Relaxed structures: Ta4Al5

One point defect at a time was put into Ta4Al5: Al vacancy (next to 8 Al and 4 Ta); Ta vacancy; H interstitial. The perfect cell has 27 atoms. Its lattice was held, and the atoms relaxed.

A neutral Al vacancy (next to 8 Al and 4 Ta) in Ta4Al5 (I4/mmm), 27-atom cell, relaxed in r2SCAN:
{"group": "I4/mmm", "cell": {"a": 8.823, "c": 11.327}, "sites": [["Al", "4e", 0, 0, 0.3376], ["Al", "8h", 0.1747, 0.1747, 0.5], ["Al", "16m", 0.1669, 0.1669, 0.1647], ["Ta", "8i", 0, 0.3199, 0], ["Ta", "16n", 0, 0.3204, 0.3329]]}

A neutral Al vacancy (next to 8 Al and 4 Ta) in Ta4Al5 (I4/mmm), 27-atom cell, relaxed in PBEsol:
{"group": "I4/mmm", "cell": {"a": 8.802, "c": 11.277}, "sites": [["Al", "4e", 0, 0, 0.3377], ["Al", "8h", 0.1742, 0.1742, 0.5], ["Al", "16m", 0.1658, 0.1658, 0.164], ["Ta", "8i", 0, 0.3228, 0], ["Ta", "16n", 0, 0.3216, 0.3325]]}

A neutral Ta vacancy in Ta4Al5 (I4/mmm), 27-atom cell, relaxed in r2SCAN:
{"group": "Imm2", "cell": {"a": 8.823, "b": 11.327, "c": 8.823}, "sites": [["Al", "2a", 0, 0, 0.9993], ["Al", "4c", 0.1724, 0.5, 0.8356], ["Al", "4c", 0.1737, 0.5, 0.164], ["Al", "4d", 0, 0.3287, 0.0006], ["Al", "8e", 0.1633, 0.16, 0.1753], ["Al", "8e", 0.1711, 0.1668, 0.8274], ["Ta", "2a", 0, 0, 0.6749], ["Ta", "4c", 0.1802, 0.5, 0.5], ["Ta", "4d", 0, 0.3344, 0.317], ["Ta", "4d", 0, 0.3363, 0.6798], ["Ta", "8e", 0.175, 0.1713, 0.5]]}

A neutral Ta vacancy in Ta4Al5 (I4/mmm), 27-atom cell, relaxed in PBEsol:
{"group": "Imm2", "cell": {"a": 8.802, "b": 11.277, "c": 8.802}, "sites": [["Al", "2a", 0, 0, 0.9986], ["Al", "4c", 0.1732, 0.5, 0.8362], ["Al", "4c", 0.1737, 0.5, 0.1635], ["Al", "4d", 0, 0.329, 0.001], ["Al", "8e", 0.1631, 0.1601, 0.1752], ["Al", "8e", 0.1709, 0.1669, 0.8275], ["Ta", "2a", 0, 0, 0.6733], ["Ta", "4c", 0.1787, 0.5, 0.5003], ["Ta", "4d", 0, 0.3347, 0.3185], ["Ta", "4d", 0, 0.3366, 0.6787], ["Ta", "8e", 0.1731, 0.1716, 0.5]]}

A neutral H interstitial in Ta4Al5 (I4/mmm), 27-atom cell, relaxed in r2SCAN:
{"group": "Imm2", "cell": {"a": 8.823, "b": 11.327, "c": 8.823}, "sites": [["Al", "2b", 0, 0.5, 0.0013], ["Al", "4c", 0.1708, 0, 0.1706], ["Al", "4c", 0.1734, 0, 0.8333], ["Al", "4d", 0, 0.1672, 0.0003], ["Al", "8e", 0.1705, 0.3338, 0.1712], ["Al", "8e", 0.1713, 0.3328, 0.8291], ["H", "2a", 0, 0, 0.6134], ["Ta", "2b", 0, 0.5, 0.3205], ["Ta", "2b", 0, 0.5, 0.6826], ["Ta", "4c", 0.1855, 0, 0.4975], ["Ta", "4d", 0, 0.1674, 0.3187], ["Ta", "4d", 0, 0.1679, 0.6816], ["Ta", "8e", 0.1803, 0.3325, 0.5011]]}

A neutral H interstitial in Ta4Al5 (I4/mmm), 27-atom cell, relaxed in PBEsol:
{"group": "Imm2", "cell": {"a": 8.802, "b": 11.277, "c": 8.802}, "sites": [["Al", "2b", 0, 0.5, 0.0014], ["Al", "4c", 0.1706, 0, 0.1705], ["Al", "4c", 0.1728, 0, 0.8328], ["Al", "4d", 0, 0.1673, 0.0003], ["Al", "8e", 0.1704, 0.3338, 0.171], ["Al", "8e", 0.1713, 0.3328, 0.8293], ["H", "2a", 0, 0, 0.6157], ["Ta", "2b", 0, 0.5, 0.3221], ["Ta", "2b", 0, 0.5, 0.6811], ["Ta", "4c", 0.1843, 0, 0.4973], ["Ta", "4d", 0, 0.1674, 0.3203], ["Ta", "4d", 0, 0.1689, 0.68], ["Ta", "8e", 0.179, 0.3326, 0.5009]]}
